Relaxed structures: SrIr3Ga2

In SrIr3Ga2, every Ga atom was replaced by Al, Zn or In. Each began in the structure of SrIr3Ga2, and the atoms and the lattice relaxed within its symmetry.

SrIr3Al2 (P6/mmm), relaxed in PBEsol (VASP):
{"group": "P6/mmm", "cell": {"a": 5.576, "c": 3.879}, "sites": [["Al", "2c", "1/3", "2/3", 0], ["Ir", "3g", 0, 0.5, 0.5], ["Sr", "1a", 0, 0, 0]]}

SrIr3Zn2 (P6/mmm), relaxed in PBEsol (VASP):
{"group": "P6/mmm", "cell": {"a": 5.418, "c": 4.066}, "sites": [["Ir", "3g", 0, 0.5, 0.5], ["Sr", "1a", 0, 0, 0], ["Zn", "2c", "1/3", "2/3", 0]]}

SrIr3In2 (P6/mmm), unstable to distortion according to a learned potential, relaxed in PBEsol (VASP):
{"group": "P6/mmm", "cell": {"a": 5.674, "c": 4.266}, "sites": [["In", "2c", "1/3", "2/3", 0], ["Ir", "3g", 0, 0.5, 0.5], ["Sr", "1a", 0, 0, 0]]}

SrIr3Al2 (P6/mmm), held on the lattice of SrIr3Ga2, relaxed in r2SCAN (VASP):
{"group": "P6/mmm", "cell": {"a": 5.612, "c": 3.906}, "sites": [["Al", "2c", "1/3", "2/3", 0], ["Ir", "3g", 0, 0.5, 0.5], ["Sr", "1a", 0, 0, 0]]}

SrIr3Al2 (P6/mmm), held on the lattice of SrIr3Ga2, relaxed in PBEsol (VASP):
{"group": "P6/mmm", "cell": {"a": 5.559, "c": 3.919}, "sites": [["Al", "2c", "1/3", "2/3", 0], ["Ir", "3g", 0, 0.5, 0.5], ["Sr", "1a", 0, 0, 0]]}
